Relaxed structures from a DFT study of N on O's site in Al2O3 (R-3c)

They can include metastable forms and reference structures, such as a clean host or a free molecule. Learned potentials proposed many of the starting structures, and made any amorphous part.

A periodic cell (Al32NO47, charge +5), relaxed in r2SCAN:
80
Lattice="-4.7595 -8.2436 0 -9.5189 0 0 -4.7595 -2.7479 -8.6638" pbc="T T T"
Al -14.259 -8.243 -8.423
Al -9.477 -8.2 -8.391
Al -11.862 -4.193 -8.392
Al -7.207 -4.12 -8.403
Al -4.753 -2.752 -8.28
O -13.379 -9.643 -7.599
O -8.577 -9.617 -7.6
O -11.133 -8.389 -7.588
O -15.923 -8.303 -7.63
O -13.519 -6.763 -7.595
O -6.207 -5.45 -7.596
O -13.525 -4.239 -7.612
O -11.211 -2.654 -7.574
O -6.429 -2.646 -7.629
O -8.772 -6.753 -7.542
O -10.963 -5.527 -7.539
O -8.809 -4.241 -7.542
Al -11.874 -6.919 -6.732
Al -7.111 -6.81 -6.738
Al -9.56 -2.766 -6.73
Al -16.604 -9.477 -6.412
Al -11.981 -9.677 -6.344
Al -14.202 -5.515 -6.342
Al -9.522 -5.517 -6.137
O -15.066 -9.743 -5.451
O -15.185 -6.822 -5.452
O -5.476 -3.825 -5.459
O -10.239 -9.928 -5.371
O -12.601 -8.175 -5.448
O -7.869 -8.176 -5.423
O -10.425 -6.938 -5.38
O -12.628 -5.587 -5.409
O -7.839 -5.586 -5.384
O -10.308 -4.019 -5.381
O -8.086 -2.758 -5.415
N -4.78 -2.755 -5.414
Al -14.282 -8.244 -4.693
Al -9.442 -8.244 -4.49
Al -7.222 -4.083 -4.485
Al -11.844 -4.283 -4.419
Al -11.869 -6.95 -4.094
Al -7.114 -6.84 -4.099
Al -9.559 -2.752 -4.101
O -6.206 -8.231 -3.294
O -13.529 -7.004 -3.289
O -11.209 -2.861 -3.256
O -8.809 -1.276 -3.291
O -10.965 -8.311 -3.235
O -8.759 -6.994 -3.237
O -11.163 -5.456 -3.201
O -6.373 -5.369 -3.244
O -8.62 -4.117 -3.232
O -3.817 -4.142 -3.23
O -6.426 -2.871 -3.2
O -4.006 -1.276 -3.219
Al -4.751 -2.763 -2.55
Al -4.716 -5.559 -2.441
Al -9.499 -5.517 -2.407
Al -7.207 -1.397 -2.429
Al -2.343 -1.322 -2.44
Al -14.274 -8.252 -2.15
Al -9.494 -8.208 -1.9
Al -11.853 -4.172 -1.873
Al -7.184 -4.14 -1.9
O -5.433 -4.145 -1.161
O -3.211 -2.664 -1.156
O -7.85 -8.386 -1.089
O -10.233 -6.773 -1.08
O -12.84 -5.507 -1.084
O -8.05 -5.506 -1.084
O -10.232 -4.24 -1.086
O -7.851 -2.627 -1.079
O -5.607 -1.473 -1.149
O -12.73 -8.351 -1.013
O -5.432 -6.875 -1.005
O -10.367 -1.294 -1.018
Al -7.185 -6.871 -0.267
Al -11.853 -6.841 -0.295
Al -9.495 -2.803 -0.267
Al -4.755 -2.759 -0.022

A periodic cell (Al76NO113, charge -1), relaxed in r2SCAN:
190
Lattice="7.1392 9.6176 4.3319 11.8987 -1.3739 -4.3319 -4.7595 10.9915 -4.3319" pbc="T T T"
O 7.85 8.109 -7.61
O 5.497 9.734 -7.58
O 8.053 11.016 -7.622
Al 7.187 9.628 -6.705
Al 7.136 6.882 -6.256
Al 4.756 10.989 -6.26
Al 9.497 10.963 -6.212
O 8.79 4.219 -5.414
O 6.214 5.491 -5.417
O 10.98 5.491 -5.418
O 8.786 6.726 -5.414
O 4.02 6.753 -5.409
O 6.357 8.32 -5.423
O 11.197 8.349 -5.41
O 1.646 8.353 -5.415
O 3.823 9.617 -5.415
N 8.569 9.618 -5.415
O 1.644 10.883 -5.416
O 6.357 10.915 -5.407
O 11.197 10.886 -5.42
O 4.019 12.482 -5.421
O 8.786 12.51 -5.416
O 6.214 13.743 -5.414
O 10.98 13.745 -5.412
O 8.791 15.016 -5.417
Al 7.139 4.122 -4.574
Al 11.898 4.124 -4.571
Al -0.004 8.248 -4.571
Al 4.756 8.246 -4.57
Al 9.497 8.272 -4.618
Al 2.377 12.367 -4.573
Al 7.136 12.354 -4.575
Al 11.9 12.365 -4.575
Al 9.522 16.491 -4.571
Al 11.893 1.38 -4.097
Al 4.758 5.495 -4.094
Al 9.515 5.504 -4.092
Al -2.387 9.623 -4.08
Al 2.378 9.619 -4.093
Al 7.187 9.608 -4.124
Al 11.892 9.616 -4.092
Al 4.759 13.738 -4.095
Al 9.512 13.74 -4.094
Al 11.907 17.867 -4.082
O 8.056 -0.001 -3.25
O 10.238 1.273 -3.262
O 12.625 2.867 -3.253
O 10.253 6.978 -3.252
O 0.732 9.505 -3.25
O -1.629 11.107 -3.282
O 3.113 11.103 -3.251
O 0.927 12.366 -3.25
O 10.44 12.364 -3.251
O 15.005 15.213 -3.251
O 12.811 16.475 -3.258
O 7.865 2.858 -3.249
O 5.678 4.119 -3.249
O 10.438 4.127 -3.25
O 3.107 5.384 -3.249
O 7.864 5.377 -3.245
O 12.628 5.389 -3.249
O 0.729 6.981 -3.249
O 5.479 6.97 -3.237
O -1.459 8.245 -3.247
O 3.298 8.245 -3.248
O 8.053 8.22 -3.208
O 12.827 8.245 -3.248
O 5.498 9.501 -3.25
O 10.27 9.503 -3.216
O 7.85 11.126 -3.22
O 12.63 11.102 -3.247
O 5.673 12.377 -3.24
O -1.646 13.632 -3.246
O 3.109 13.63 -3.249
O 7.864 13.641 -3.247
O 12.626 13.626 -3.248
O 5.485 15.226 -3.249
O 10.244 15.223 -3.249
O 8.059 16.491 -3.248
O 10.249 17.751 -3.248
Al 4.756 2.747 -2.405
Al 9.518 2.75 -2.407
Al 14.276 2.74 -2.405
Al -2.386 6.87 -2.403
Al 2.381 6.87 -2.406
Al 7.135 6.863 -2.401
Al 11.896 6.874 -2.409
Al -0.006 10.994 -2.406
Al 4.769 10.985 -2.415
Al 9.511 10.986 -2.417
Al 14.277 10.99 -2.406
Al 2.378 15.112 -2.404
Al 7.136 15.117 -2.407
Al 11.896 15.113 -2.405
Al 9.516 19.235 -2.405
Al 4.753 0.003 -1.924
Al 2.379 4.123 -1.927
Al 7.137 4.12 -1.926
Al 11.898 4.121 -1.925
Al 0.001 8.244 -1.923
Al 4.765 8.246 -1.929
Al 9.512 8.239 -1.943
Al 14.278 8.243 -1.926
Al 2.383 12.364 -1.926
Al 7.14 12.366 -1.926
Al 11.896 12.361 -1.927
Al 16.658 12.361 -1.926
Al 0 16.488 -1.924
Al 4.76 16.488 -1.926
Al 9.517 16.487 -1.926
O 4.027 1.492 -1.086
O 6.215 2.749 -1.083
O 1.458 2.756 -1.093
O -0.729 4.014 -1.087
O 4.03 4.014 -1.083
O 8.787 4.014 -1.082
O 1.651 5.608 -1.084
O 6.409 5.603 -1.078
O 11.171 5.606 -1.083
O 15.929 5.609 -1.084
O 3.838 6.87 -1.082
O 8.597 6.862 -1.073
O 13.358 6.871 -1.081
O 1.655 8.129 -1.083
O 6.405 8.126 -1.07
O 11.167 8.128 -1.08
O 15.927 8.132 -1.081
O 4.03 9.728 -1.084
O 8.791 9.729 -1.08
O 13.547 9.728 -1.083
O 1.47 10.991 -1.083
O 6.215 10.992 -1.077
O 10.976 10.994 -1.078
O 15.733 10.987 -1.084
O 4.031 12.254 -1.082
O 8.791 12.259 -1.078
O 13.549 12.253 -1.083
O 11.166 13.847 -1.085
O 1.654 13.851 -1.082
O 6.41 13.853 -1.082
O 3.839 15.112 -1.084
O 8.594 15.115 -1.082
O 1.652 16.375 -1.084
O 6.41 16.378 -1.08
O 4.032 17.968 -1.088
O 6.216 19.233 -1.088
Al 2.372 1.38 -0.223
Al 4.758 5.496 -0.238
Al 9.52 5.497 -0.239
Al 2.381 9.617 -0.241
Al 7.14 9.615 -0.244
Al 11.894 9.616 -0.243
Al 16.663 9.615 -0.237
Al 4.76 13.739 -0.242
Al 9.517 13.74 -0.241
Al 2.38 17.861 -0.24
Al 4.756 2.746 0.244
Al 2.381 6.869 0.242
Al 7.142 6.869 0.244
Al 11.896 6.872 0.239
Al 4.761 10.99 0.237
Al 9.517 10.992 0.236
Al 14.276 10.99 0.24
Al 2.379 15.11 0.241
Al 7.136 15.114 0.241
O 5.487 4.232 1.083
O 3.301 5.495 1.085
O 8.06 5.492 1.086
O 5.489 6.756 1.085
O 10.248 6.758 1.085
O 3.111 8.354 1.084
O 7.867 8.356 1.085
O 12.627 8.356 1.083
O 5.682 9.617 1.083
O 10.44 9.618 1.083
O 3.112 10.88 1.084
O 7.866 10.879 1.081
O 12.626 10.879 1.083
O 5.488 12.478 1.08
O 10.247 12.478 1.082
O 3.302 13.736 1.082
O 8.059 13.744 1.081
O 5.485 15.003 1.084
Al 4.761 8.244 1.929
Al 9.517 8.244 1.93
Al 7.141 12.366 1.922
Al 7.14 9.619 2.41
O 6.214 8.242 3.243
O 8.79 9.506 3.246
O 6.405 11.108 3.236

A periodic cell (Al76NO113, charge +1, atomic moments summing to 1.5 μB), relaxed in r2SCAN:
190
Lattice="7.1392 9.6176 4.3319 11.8987 -1.3739 -4.3319 -4.7595 10.9915 -4.3319" pbc="T T T"
O 5.463 9.731 -7.595
O 8.064 11.006 -7.607
O 7.896 8.175 -7.54
Al 7.081 9.656 -6.821
Al 4.75 10.995 -6.263
Al 9.57 11.102 -6.349
Al 7.157 6.873 -6.247
O 8.79 4.228 -5.412
O 6.225 5.503 -5.412
O 10.98 5.492 -5.411
O 8.797 6.74 -5.395
O 4.041 6.764 -5.421
O 11.174 8.345 -5.401
O 1.656 8.357 -5.414
O 6.463 8.387 -5.403
O 3.853 9.617 -5.414
N 8.789 9.617 -5.416
O 6.464 10.847 -5.426
O 1.657 10.878 -5.414
O 11.174 10.892 -5.428
O 4.042 12.467 -5.407
O 8.799 12.494 -5.432
O 6.225 13.728 -5.416
O 10.983 13.744 -5.42
O 8.793 15.007 -5.416
Al 7.138 4.119 -4.571
Al 11.907 4.123 -4.576
Al 0.004 8.242 -4.574
Al 4.749 8.237 -4.567
Al 2.383 12.363 -4.57
Al 7.159 12.361 -4.582
Al 11.906 12.375 -4.569
Al 9.519 16.489 -4.573
Al 9.57 8.133 -4.481
Al 11.896 1.391 -4.109
Al 4.764 5.495 -4.091
Al 9.519 5.454 -4.083
Al -2.367 9.622 -4.095
Al 2.379 9.617 -4.089
Al 11.908 9.621 -4.09
Al 4.769 13.733 -4.086
Al 9.53 13.745 -4.094
Al 11.889 17.855 -4.103
Al 7.08 9.579 -4.007
O 12.632 2.865 -3.255
O 5.686 4.122 -3.252
O 3.112 5.387 -3.255
O 0.73 6.982 -3.25
O 5.495 6.987 -3.254
O -1.644 11.119 -3.254
O 7.895 11.06 -3.29
O 12.628 11.106 -3.251
O 5.698 12.345 -3.258
O 0.921 12.369 -3.25
O 10.443 12.364 -3.255
O 7.876 13.61 -3.254
O -1.647 13.665 -3.278
O 10.257 15.229 -3.25
O 8.059 0.001 -3.249
O 10.256 1.253 -3.244
O 7.872 2.854 -3.247
O 10.447 4.106 -3.244
O 7.871 5.375 -3.241
O 12.63 5.382 -3.248
O 10.249 6.944 -3.22
O -1.457 8.249 -3.242
O 3.3 8.241 -3.25
O 8.063 8.23 -3.223
O 12.817 8.242 -3.246
O 0.728 9.507 -3.248
O 5.461 9.504 -3.234
O 10.254 9.491 -3.243
O 3.105 11.102 -3.246
O 3.115 13.623 -3.248
O 12.633 13.633 -3.249
O 5.495 15.219 -3.245
O 15.015 15.244 -3.243
O 8.065 16.483 -3.247
O 12.837 16.508 -3.238
O 10.248 17.75 -3.25
Al 9.521 2.739 -2.404
Al 4.762 2.75 -2.415
Al 14.281 2.789 -2.414
Al -2.37 6.866 -2.403
Al 2.38 6.868 -2.409
Al 7.135 6.851 -2.389
Al 11.91 6.862 -2.394
Al 0.009 10.991 -2.406
Al 4.747 10.999 -2.394
Al 9.532 10.988 -2.402
Al 14.279 10.994 -2.407
Al 2.386 15.112 -2.406
Al 7.146 15.107 -2.409
Al 11.909 15.119 -2.408
Al 9.519 19.235 -2.409
Al 4.765 -0.001 -1.928
Al 2.385 4.128 -1.934
Al 7.145 4.115 -1.923
Al 11.898 4.12 -1.924
Al 0.006 8.237 -1.929
Al 4.751 8.241 -1.914
Al 9.515 8.237 -1.878
Al 14.279 8.246 -1.926
Al 2.378 12.37 -1.924
Al 7.138 12.368 -1.923
Al 11.901 12.369 -1.926
Al 16.658 12.365 -1.928
Al 0.008 16.492 -1.927
Al 4.76 16.488 -1.919
Al 9.521 16.487 -1.927
O 4.035 1.487 -1.09
O 6.223 2.744 -1.083
O 1.459 2.754 -1.099
O -0.729 4.012 -1.086
O 4.037 4.014 -1.092
O 8.796 3.999 -1.079
O 1.655 5.609 -1.088
O 6.413 5.603 -1.081
O 11.173 5.601 -1.075
O 15.933 5.609 -1.081
O 3.838 6.87 -1.084
O 8.598 6.861 -1.067
O 13.358 6.871 -1.082
O 1.653 8.135 -1.084
O 6.408 8.132 -1.082
O 11.172 8.13 -1.076
O 15.93 8.132 -1.089
O 4.029 9.731 -1.078
O 8.788 9.728 -1.078
O 13.55 9.73 -1.084
O 1.453 10.993 -1.082
O 6.223 10.987 -1.092
O 10.978 10.989 -1.088
O 15.736 10.994 -1.085
O 8.79 12.247 -1.095
O 4.032 12.256 -1.085
O 13.548 12.254 -1.083
O 6.411 13.85 -1.086
O 1.655 13.855 -1.082
O 11.175 13.856 -1.086
O 3.84 15.115 -1.077
O 8.601 15.111 -1.089
O 1.654 16.378 -1.08
O 6.413 16.375 -1.083
O 4.031 17.98 -1.071
O 6.22 19.237 -1.079
Al 2.378 1.381 -0.288
Al 16.65 9.622 -0.253
Al 4.761 5.497 -0.243
Al 9.523 5.484 -0.232
Al 2.379 9.619 -0.238
Al 7.137 9.616 -0.235
Al 11.903 9.618 -0.239
Al 4.761 13.74 -0.24
Al 9.521 13.738 -0.248
Al 2.379 17.859 -0.242
Al 4.773 2.756 0.228
Al 2.38 6.876 0.236
Al 7.141 6.867 0.249
Al 11.901 6.865 0.248
Al 4.757 10.993 0.245
Al 9.521 10.99 0.242
Al 14.277 10.992 0.241
Al 2.387 15.121 0.245
Al 7.143 15.114 0.238
O 5.495 4.237 1.082
O 3.308 5.51 1.078
O 8.065 5.495 1.09
O 5.493 6.761 1.086
O 10.25 6.755 1.09
O 3.108 8.358 1.081
O 7.87 8.354 1.085
O 12.628 8.353 1.085
O 5.68 9.619 1.082
O 10.442 9.617 1.083
O 3.106 10.883 1.083
O 7.87 10.882 1.08
O 12.628 10.88 1.082
O 5.49 12.477 1.08
O 10.25 12.477 1.075
O 3.302 13.743 1.084
O 8.064 13.739 1.074
O 5.492 15.002 1.081
Al 4.758 8.245 1.921
Al 9.521 8.244 1.923
Al 7.141 12.368 1.916
Al 7.138 9.62 2.4
O 8.79 9.507 3.244
O 6.408 11.104 3.248
O 6.225 8.249 3.258

A periodic cell (Al76NO113, charge +3), relaxed in r2SCAN:
190
Lattice="7.1392 9.6176 4.3319 11.8987 -1.3739 -4.3319 -4.7595 10.9915 -4.3319" pbc="T T T"
O 7.91 8.101 -7.604
O 5.441 9.72 -7.628
O 8.101 11.069 -7.605
Al 7.155 9.638 -7.325
Al 9.649 11.186 -6.401
Al 7.155 6.83 -6.306
Al 4.67 10.978 -6.312
O 8.779 4.247 -5.416
O 6.223 5.523 -5.413
O 10.956 5.506 -5.404
O 4.036 6.774 -5.415
O 8.773 6.808 -5.409
O 1.644 8.354 -5.414
O 6.327 8.382 -5.442
O 11.135 8.35 -5.411
O 3.824 9.616 -5.415
N 7.164 9.618 -5.414
O 6.327 10.848 -5.386
O 1.643 10.88 -5.417
O 11.135 10.888 -5.417
O 8.774 12.424 -5.419
O 4.034 12.452 -5.413
O 6.221 13.701 -5.414
O 10.959 13.732 -5.427
O 8.781 14.982 -5.412
Al 7.124 4.119 -4.572
Al 11.904 4.137 -4.577
Al 0 8.232 -4.581
Al 2.374 12.359 -4.57
Al 11.901 12.381 -4.561
Al 9.506 16.481 -4.573
Al 4.669 8.249 -4.52
Al 7.156 12.401 -4.521
Al 9.65 8.047 -4.429
Al 11.875 1.44 -4.126
Al 9.512 5.414 -4.073
Al 4.757 5.502 -4.09
Al -2.337 9.598 -4.121
Al 2.345 9.631 -4.09
Al 11.898 9.627 -4.09
Al 4.754 13.727 -4.084
Al 9.534 13.751 -4.08
Al 11.854 17.826 -4.125
Al 7.153 9.594 -3.501
O 8.039 -0.013 -3.265
O 12.63 2.866 -3.252
O 5.685 4.129 -3.255
O 3.107 5.397 -3.254
O 10.185 9.487 -3.315
O 12.609 11.106 -3.251
O -1.638 13.703 -3.307
O 10.255 15.231 -3.252
O 15.015 15.226 -3.255
O 12.836 16.499 -3.253
O 10.237 17.748 -3.252
O 10.244 1.235 -3.249
O 7.866 2.847 -3.25
O 10.444 4.085 -3.242
O 7.87 5.366 -3.245
O 12.626 5.374 -3.247
O 10.26 6.901 -3.192
O 0.719 6.984 -3.249
O 5.485 7.001 -3.249
O -1.461 8.241 -3.248
O 8.102 8.163 -3.225
O 12.792 8.242 -3.248
O 3.278 8.258 -3.236
O 0.702 9.512 -3.248
O 5.438 9.513 -3.202
O -1.714 11.122 -3.183
O 3.086 11.103 -3.242
O 7.909 11.132 -3.225
O 5.694 12.35 -3.243
O 0.896 12.369 -3.249
O 10.443 12.372 -3.249
O 3.102 13.616 -3.25
O 7.878 13.624 -3.242
O 12.628 13.636 -3.249
O 5.488 15.209 -3.246
O 8.062 16.481 -3.25
Al 9.511 2.724 -2.4
Al 4.759 2.757 -2.424
Al 14.275 2.823 -2.424
Al 7.116 6.798 -2.374
Al 11.927 6.844 -2.381
Al -2.368 6.859 -2.417
Al 2.364 6.869 -2.407
Al -0.002 10.988 -2.404
Al 4.71 11.026 -2.374
Al 9.564 11.012 -2.379
Al 14.266 10.994 -2.41
Al 2.379 15.106 -2.409
Al 7.138 15.12 -2.404
Al 11.899 15.12 -2.407
Al 9.489 19.22 -2.411
Al 4.759 0.004 -1.934
Al 2.384 4.141 -1.94
Al 7.143 4.097 -1.922
Al 11.883 4.109 -1.921
Al -0.001 8.235 -1.938
Al 4.726 8.239 -1.879
Al 14.265 8.247 -1.929
Al 2.356 12.372 -1.922
Al 7.139 12.397 -1.877
Al 11.904 12.38 -1.92
Al 16.646 12.369 -1.933
Al 0.003 16.485 -1.935
Al 4.759 16.475 -1.925
Al 9.515 16.485 -1.927
Al 9.525 8.204 -1.834
O 4.03 1.484 -1.089
O 6.217 2.739 -1.088
O 1.445 2.769 -1.11
O -0.739 4.02 -1.087
O 4.037 4.018 -1.1
O 8.794 3.988 -1.081
O 1.646 5.615 -1.087
O 6.407 5.598 -1.081
O 11.173 5.59 -1.068
O 15.924 5.601 -1.089
O 8.587 6.844 -1.059
O 3.827 6.87 -1.08
O 13.352 6.865 -1.082
O 1.636 8.138 -1.084
O 6.418 8.146 -1.107
O 11.17 8.13 -1.079
O 15.92 8.125 -1.102
O 4.015 9.739 -1.067
O 8.767 9.718 -1.11
O 13.542 9.731 -1.086
O 1.425 10.994 -1.081
O 6.226 10.981 -1.098
O 10.972 10.979 -1.096
O 15.726 10.999 -1.091
O 4.019 12.257 -1.079
O 8.797 12.252 -1.073
O 13.543 12.258 -1.085
O 1.638 13.849 -1.082
O 6.402 13.858 -1.075
O 11.175 13.862 -1.083
O 3.829 15.111 -1.08
O 8.595 15.114 -1.087
O 1.643 16.366 -1.089
O 6.407 16.375 -1.085
O 4.035 17.974 -1.095
O 6.211 19.249 -1.073
Al 2.385 1.412 -0.333
Al 16.625 9.625 -0.29
Al 2.38 17.829 -0.288
Al 4.753 5.498 -0.245
Al 9.522 5.468 -0.228
Al 2.36 9.62 -0.235
Al 7.13 9.618 -0.214
Al 11.902 9.615 -0.237
Al 4.75 13.744 -0.238
Al 9.522 13.752 -0.242
Al 4.789 2.771 0.213
Al 2.371 6.882 0.235
Al 14.261 10.995 0.235
Al 2.379 15.104 0.239
Al 7.137 15.115 0.24
Al 7.145 6.855 0.259
Al 11.895 6.858 0.253
Al 4.738 10.992 0.254
Al 9.518 11.004 0.252
O 5.49 4.242 1.078
O 3.307 5.522 1.077
O 8.062 5.484 1.09
O 10.247 6.75 1.083
O 5.492 6.77 1.079
O 3.092 8.361 1.078
O 7.865 8.357 1.082
O 12.609 8.352 1.085
O 5.677 9.618 1.081
O 10.422 9.618 1.081
O 3.088 10.883 1.083
O 7.864 10.878 1.081
O 12.615 10.88 1.077
O 5.485 12.469 1.083
O 10.249 12.483 1.079
O 3.296 13.739 1.084
O 8.061 13.747 1.074
O 5.487 14.997 1.085
Al 4.741 8.244 1.909
Al 9.519 8.23 1.911
Al 7.14 12.38 1.904
Al 7.13 9.617 2.378
O 6.228 8.253 3.263
O 8.767 9.516 3.274
O 6.417 11.09 3.269

A periodic cell (Al76NO113, atomic moments summing to 0.7 μB), relaxed in r2SCAN:
190
Lattice="7.1392 9.6176 4.3319 11.8987 -1.3739 -4.3319 -4.7595 10.9915 -4.3319" pbc="T T T"
O 5.477 9.737 -7.584
O 8.057 11.014 -7.615
O 7.875 8.165 -7.548
Al 7.115 9.674 -6.735
Al 4.738 10.997 -6.26
Al 9.555 11.015 -6.297
Al 7.138 6.884 -6.246
O 8.786 4.235 -5.415
O 6.215 5.498 -5.415
O 10.975 5.498 -5.413
O 4.022 6.752 -5.416
O 8.791 6.758 -5.401
O 6.377 8.346 -5.411
O 11.195 8.347 -5.405
O 1.645 8.352 -5.417
O 3.825 9.616 -5.416
N 8.639 9.618 -5.416
O 1.645 10.881 -5.415
O 6.376 10.889 -5.419
O 11.196 10.89 -5.424
O 4.023 12.481 -5.416
O 8.791 12.479 -5.428
O 6.217 13.736 -5.416
O 10.977 13.74 -5.416
O 8.788 15.002 -5.415
Al 7.135 4.123 -4.572
Al 11.898 4.126 -4.574
Al -0.003 8.245 -4.572
Al 4.738 8.237 -4.572
Al 2.377 12.366 -4.572
Al 7.139 12.351 -4.584
Al 11.905 12.369 -4.574
Al 9.518 16.486 -4.573
Al 9.555 8.222 -4.532
Al 11.892 1.386 -4.104
Al 4.757 5.493 -4.092
Al 9.514 5.489 -4.087
Al -2.378 9.628 -4.086
Al 2.375 9.618 -4.092
Al 7.115 9.561 -4.095
Al 11.907 9.621 -4.094
Al 4.761 13.736 -4.092
Al 9.518 13.734 -4.095
Al 11.896 17.864 -4.089
O 10.241 1.267 -3.255
O 12.625 2.865 -3.254
O 3.105 5.384 -3.252
O 3.295 8.241 -3.25
O -1.634 11.114 -3.27
O 3.109 11.102 -3.251
O 7.876 11.07 -3.283
O 0.925 12.367 -3.251
O 10.441 12.36 -3.253
O -1.648 13.64 -3.26
O 7.867 13.617 -3.252
O 10.246 15.222 -3.252
O 8.053 0.001 -3.25
O 7.865 2.859 -3.249
O 5.678 4.121 -3.25
O 10.439 4.121 -3.248
O 7.865 5.379 -3.244
O 12.628 5.386 -3.248
O 0.727 6.981 -3.249
O 5.482 6.975 -3.244
O 10.251 6.97 -3.237
O 8.057 8.222 -3.216
O 12.825 8.244 -3.245
O -1.459 8.251 -3.245
O 0.73 9.506 -3.25
O 5.478 9.497 -3.247
O 10.266 9.496 -3.229
O 12.631 11.105 -3.248
O 5.685 12.36 -3.249
O 3.111 13.628 -3.247
O 12.629 13.63 -3.249
O 5.487 15.221 -3.248
O 15.007 15.237 -3.246
O 8.059 16.484 -3.25
O 12.822 16.493 -3.248
O 10.245 17.749 -3.249
Al 4.756 2.749 -2.41
Al 9.517 2.749 -2.407
Al 14.275 2.756 -2.411
Al -2.381 6.876 -2.403
Al 2.377 6.868 -2.407
Al 7.133 6.859 -2.394
Al 11.902 6.87 -2.401
Al 0.007 10.99 -2.403
Al 4.758 10.988 -2.409
Al 9.521 10.982 -2.412
Al 14.278 10.993 -2.406
Al 2.379 15.112 -2.403
Al 7.137 15.109 -2.408
Al 11.898 15.114 -2.408
Al 9.512 19.233 -2.407
Al 4.756 0.001 -1.926
Al 2.378 4.126 -1.933
Al 7.138 4.118 -1.924
Al 11.896 4.121 -1.925
Al 0.005 8.243 -1.924
Al 4.758 8.241 -1.923
Al 9.511 8.236 -1.907
Al 14.278 8.244 -1.925
Al 2.382 12.367 -1.926
Al 7.135 12.364 -1.932
Al 11.897 12.365 -1.927
Al 16.655 12.368 -1.927
Al 0.001 16.488 -1.923
Al 4.758 16.489 -1.919
Al 9.514 16.484 -1.928
O 4.027 1.49 -1.09
O 6.215 2.747 -1.084
O 1.455 2.756 -1.098
O -0.732 4.016 -1.087
O 4.029 4.013 -1.087
O 8.789 4.009 -1.082
O 1.649 5.608 -1.085
O 6.409 5.602 -1.078
O 11.169 5.604 -1.078
O 15.93 5.608 -1.081
O 3.836 6.869 -1.082
O 8.596 6.861 -1.068
O 13.357 6.869 -1.081
O 1.655 8.131 -1.083
O 6.405 8.127 -1.074
O 11.167 8.128 -1.076
O 15.928 8.133 -1.083
O 4.031 9.728 -1.082
O 8.788 9.727 -1.08
O 13.547 9.729 -1.083
O 1.469 10.992 -1.083
O 6.221 10.988 -1.09
O 10.975 10.991 -1.083
O 15.733 10.993 -1.085
O 8.786 12.249 -1.095
O 4.034 12.254 -1.085
O 13.547 12.255 -1.083
O 11.167 13.848 -1.085
O 1.656 13.853 -1.082
O 6.408 13.85 -1.087
O 3.838 15.116 -1.079
O 8.593 15.11 -1.087
O 1.65 16.378 -1.079
O 6.408 16.378 -1.081
O 4.026 17.978 -1.072
O 6.215 19.236 -1.084
Al 2.371 1.382 -0.259
Al 4.757 5.495 -0.24
Al 9.518 5.49 -0.234
Al 2.382 9.616 -0.239
Al 7.137 9.614 -0.241
Al 11.896 9.617 -0.241
Al 16.655 9.621 -0.244
Al 4.759 13.741 -0.242
Al 9.515 13.737 -0.248
Al 2.376 17.864 -0.234
Al 4.762 2.749 0.236
Al 2.379 6.871 0.24
Al 7.138 6.867 0.248
Al 11.896 6.868 0.244
Al 4.759 10.991 0.239
Al 9.516 10.99 0.237
Al 14.274 10.993 0.239
Al 2.382 15.119 0.243
Al 7.136 15.116 0.238
O 5.488 4.233 1.083
O 3.301 5.499 1.083
O 8.06 5.495 1.092
O 5.488 6.758 1.088
O 10.245 6.756 1.09
O 3.11 8.354 1.084
O 7.866 8.354 1.086
O 12.624 8.354 1.083
O 5.681 9.618 1.083
O 10.437 9.617 1.083
O 3.11 10.882 1.084
O 7.866 10.881 1.079
O 12.624 10.88 1.082
O 5.486 12.479 1.078
O 10.244 12.477 1.076
O 3.301 13.743 1.084
O 8.058 13.741 1.074
O 5.486 15.006 1.084
Al 4.759 8.245 1.927
Al 9.516 8.245 1.929
Al 7.137 12.369 1.918
Al 7.137 9.621 2.406
O 8.788 9.508 3.245
O 6.404 11.109 3.239
O 6.22 8.248 3.256
